Monoclinic Ca2Mg4As3N from first principles

This crystal was modelled from CaMg2N2 (P-3m1) by replacing 75% of the N by As in an ordered pattern.

Structure relaxed by PBE in a DFT program. Also run on that structure: the hybrid HSE06+D4. Relaxed separately: the machine-learned potential PET-MAD-S 1.6.

Computing times, on virtual CPUs of a shared Intel Xeon (Granite Rapids) server
Method | k-points | One run
PBE | 7×7×7 | 3.9 min on 1 CPU
HSE06+D4 | 4×4×4 | 4.2 min on 4 CPUs
PET-MAD-S 1.6 | n/a | under 1 s on 1 CPU
One run is the wall time to compute the 10-atom cell from scratch, at fixed geometry with those k-points, plus any analysis of its bands, orbitals and charges, which differs between methods.

{"space_group": "Cm (No. 8)", "abc_angstrom": [15.598, 4.235, 7.167], "angles": [90, 114.99, 90], "sites": [["As", "2a", 0.6295, 0, 0.9652], ["As", "2a", 0.1255, 0, 0.4486], ["As", "2a", 0.8762, 0, 0.5513], ["N", "2a", 0.4026, 0, 0.0857], ["Mg", "2a", 0.9246, 0, 0.2152], ["Mg", "2a", 0.4233, 0, 0.8095], ["Mg", "2a", 0.5559, 0, 0.233], ["Mg", "2a", 0.0619, 0, 0.7303], ["Ca", "2a", 0.264, 0, 0.2392], ["Ca", "2a", 0.7365, 0, 0.7218]]}

Property | Method and value
Band gap (eV) | PBE gives 0.56, HSE06+D4 gives 1.15
Formation energy (eV/atom) | PBE gives −0.799, PET-MAD-S 1.6 gives −0.994
Volume per atom (Å³) | PBE gives 21.45, PET-MAD-S 1.6 gives 21.00
Bulk modulus (GPa) | PBE gives 48, PET-MAD-S 1.6 gives 50
Harmonic-mean electron mass (m_e) | PBE gives 0.157
Harmonic-mean hole mass (m_e) | PBE gives 0.31

In PBE the gap is direct in this ordered cell.

At 0 K, PBE finds no imaginary vibration at the zone centre. Its PBE energy of mixing from CaMg2N2 and CaMg2As2 in the P-3m1 structure is +109 meV/atom.